Relaxed structures: YSc2InN4

The amount of Zr in strained YSc2InN4 was varied, by putting it in place of one Sc atom (site 2 of 2) in cells of 32 and 16 atoms. In each cell the atoms and the lattice normal to the strained plane relaxed.

YSc2InN4 (P4mm), under -0.75% of biaxial strain in the (001) plane, relaxed in PBEsol (VASP):
{"group": "P4mm", "cell": {"a": 3.24, "c": 9.362}, "sites": [["In", "1a", 0, 0, 0.9859], ["N", "1a", 0, 0, 0.2706], ["N", "1a", 0, 0, 0.7429], ["N", "1b", 0.5, 0.5, 0.5115], ["N", "1b", 0.5, 0.5, 0.9923], ["Sc", "1a", 0, 0, 0.5057], ["Sc", "1b", 0.5, 0.5, 0.741], ["Y", "1b", 0.5, 0.5, 0.2502]]}

Zr substituting for Sc (site 2 of 2) in YSc2InN4 (P4mm), under -0.75% of biaxial strain in the (001) plane, 12.5% Zr, relaxed in PBEsol (VASP):
{"group": "I4mm", "cell": {"a": 6.48, "c": 18.789}, "sites": [["In", "2a", 0, 0, 0.4923], ["In", "2a", 0, 0, 0.9914], ["In", "4b", 0, 0.5, 0.4927], ["N", "2a", 0, 0, 0.1381], ["N", "2a", 0, 0, 0.3707], ["N", "2a", 0, 0, 0.6369], ["N", "2a", 0, 0, 0.8705], ["N", "4b", 0, 0.5, 0.1355], ["N", "4b", 0, 0.5, 0.3713], ["N", "8c", 0.2477, 0.2477, 0.2557], ["N", "8c", 0.2498, 0.2498, 0.9961], ["Sc", "2a", 0, 0, 0.7527], ["Sc", "4b", 0, 0.5, 0.2529], ["Sc", "8c", 0.2486, 0.2486, 0.8708], ["Y", "8c", 0.2493, 0.2493, 0.6248], ["Zr", "2a", 0, 0, 0.2531]]}

Zr substituting for Sc (site 2 of 2) in YSc2InN4 (P4mm), under -0.75% of biaxial strain in the (001) plane, 25% Zr, relaxed in PBEsol (VASP):
16
Lattice="3.2401 -3.2401 0 3.2401 3.2401 0 -3.2401 0 9.401" pbc="T T T"
Y 1.62 -1.62 2.35
Y 1.62 1.62 2.35
N 3.24 0 2.49
N 0 0 2.589
N 1.62 -1.62 4.796
Zr 0 0 4.765
Sc 3.24 0 4.762
N 1.62 1.62 4.796
Sc 1.62 -1.62 6.991
N 0 0 6.976
N 3.24 0 6.969
Sc 1.62 1.62 6.991
In 3.24 0 9.233
N 1.62 -1.62 9.32
In 0 0 9.311
N 1.62 1.62 9.32
